Relaxed structures: HfTi3Ni4Si4

One point defect at a time was put into HfTi3Ni4Si4: Ni-on-Si antisite (site 2 of 2); Ti vacancy; Ni-on-Ti antisite. The perfect cell has 24 atoms. Its lattice was held, and the atoms relaxed.

HfTi3Ni4Si4 (P-43m), relaxed in r2SCAN (VASP):
{"group": "P-43m", "cell": {"a": 5.596}, "sites": [["Hf", "1a", 0, 0, 0], ["Ni", "4e", 0.2549, 0.2549, 0.7451], ["Si", "1b", 0.5, 0.5, 0.5], ["Si", "3d", 0, 0, 0.5], ["Ti", "3c", 0, 0.5, 0.5]]}

A neutral Ni-on-Si antisite (site 2 of 2) in HfTi3Ni4Si4 (P-43m), 24-atom cell, spin-polarized, relaxed in r2SCAN (VASP):
{"group": "I-4m2", "cell": {"a": 7.914, "c": 11.192}, "sites": [["Hf", "4e", 0, 0, 0.2448], ["Ni", "2a", 0, 0, 0], ["Ni", "8i", 0, 0.2527, 0.3762], ["Ni", "8i", 0, 0.2632, 0.8761], ["Si", "2b", 0, 0, 0.5], ["Si", "4f", 0, 0.5, 0.0038], ["Si", "8h", 0.2492, 0.2508, 0.25], ["Ti", "2c", 0, 0.5, 0.25], ["Ti", "2d", 0, 0.5, 0.75], ["Ti", "8g", 0.2488, 0.2488, 0.5]]}

A neutral Ni-on-Si antisite (site 2 of 2) in HfTi3Ni4Si4 (P-43m), 24-atom cell, spin-polarized, relaxed in PBEsol (VASP):
{"group": "I-4m2", "cell": {"a": 7.879, "c": 11.143}, "sites": [["Hf", "4e", 0, 0, 0.2562], ["Ni", "2b", 0, 0, 0.5], ["Ni", "8i", 0, 0.2524, 0.8761], ["Ni", "8i", 0, 0.2638, 0.3763], ["Si", "2a", 0, 0, 0], ["Si", "4f", 0, 0.5, 0.5043], ["Si", "8h", 0.2493, 0.2507, 0.75], ["Ti", "2c", 0, 0.5, 0.25], ["Ti", "2d", 0, 0.5, 0.75], ["Ti", "8g", 0.2488, 0.2488, 0]]}

A neutral Ti vacancy in HfTi3Ni4Si4 (P-43m), 24-atom cell, relaxed in r2SCAN (VASP):
{"group": "I-4m2", "cell": {"a": 7.914, "c": 11.192}, "sites": [["Hf", "4e", 0, 0, 0.2492], ["Ni", "8i", 0, 0.2536, 0.8777], ["Ni", "8i", 0, 0.2624, 0.3751], ["Si", "2a", 0, 0, 0], ["Si", "2b", 0, 0, 0.5], ["Si", "4f", 0, 0.5, 0.5044], ["Si", "8h", 0.2482, 0.2518, 0.75], ["Ti", "2d", 0, 0.5, 0.75], ["Ti", "8g", 0.2469, 0.2469, 0]]}

A neutral Ti vacancy in HfTi3Ni4Si4 (P-43m), 24-atom cell, relaxed in PBEsol (VASP):
{"group": "I-4m2", "cell": {"a": 7.879, "c": 11.143}, "sites": [["Hf", "4e", 0, 0, 0.2495], ["Ni", "8i", 0, 0.2537, 0.8777], ["Ni", "8i", 0, 0.2632, 0.3746], ["Si", "2a", 0, 0, 0], ["Si", "2b", 0, 0, 0.5], ["Si", "4f", 0, 0.5, 0.5043], ["Si", "8h", 0.2482, 0.2518, 0.75], ["Ti", "2d", 0, 0.5, 0.75], ["Ti", "8g", 0.2473, 0.2473, 0]]}

A neutral Ni-on-Ti antisite in HfTi3Ni4Si4 (P-43m), 24-atom cell, spin-polarized, relaxed in r2SCAN (VASP):
{"group": "I-4m2", "cell": {"a": 7.914, "c": 11.192}, "sites": [["Hf", "4e", 0, 0, 0.2496], ["Ni", "2c", 0, 0.5, 0.25], ["Ni", "8i", 0, 0.2551, 0.878], ["Ni", "8i", 0, 0.2563, 0.3765], ["Si", "2a", 0, 0, 0], ["Si", "2b", 0, 0, 0.5], ["Si", "4f", 0, 0.5, 0.0013], ["Si", "8h", 0.2485, 0.2515, 0.25], ["Ti", "2d", 0, 0.5, 0.75], ["Ti", "8g", 0.2494, 0.2494, 0]]}

A neutral Ni-on-Ti antisite in HfTi3Ni4Si4 (P-43m), 24-atom cell, spin-polarized, relaxed in PBEsol (VASP) (doubtful):
{"group": "I-4m2", "cell": {"a": 7.879, "c": 11.143}, "sites": [["Hf", "4e", 0, 0, 0.2498], ["Ni", "2c", 0, 0.5, 0.25], ["Ni", "8i", 0, 0.2551, 0.8776], ["Ni", "8i", 0, 0.2554, 0.3781], ["Si", "2a", 0, 0, 0], ["Si", "2b", 0, 0, 0.5], ["Si", "4f", 0, 0.5, 0.0014], ["Si", "8h", 0.2469, 0.2531, 0.25], ["Ti", "2d", 0, 0.5, 0.75], ["Ti", "8g", 0.249, 0.249, 0]]}
